Relaxed structures: ScAlN2

The Al and Sc atoms of ScAlN2 were arranged in different patterns on the sites that they share. All patterns used one cell of 16 atoms with 8 of these sites, and the atoms and the lattice relaxed.

ScAlN2 (Imma), relaxed in PBEsol (Quantum ESPRESSO):
{"group": "Imma", "cell": {"a": 6.076, "b": 8.553, "c": 6.053}, "sites": [["Al", "4b", 0, 0, 0.5], ["Al", "4d", 0.25, 0.25, 0.75], ["N", "4e", 0, 0.25, 0.5165], ["N", "4e", 0, 0.25, 0.9919], ["N", "8g", 0.25, 0.007, 0.75], ["Sc", "4a", 0, 0, 0], ["Sc", "4c", 0.25, 0.25, 0.25]]}

ScAlN2 (Fd-3m), relaxed in PBEsol (Quantum ESPRESSO):
{"group": "Fd-3m", "origin": 2, "cell": {"a": 8.542}, "sites": [["Al", "16c", 0, 0, 0], ["N", "32e", 0.0063, 0.0063, 0.2437], ["Sc", "16d", 0, 0, 0.5]]}
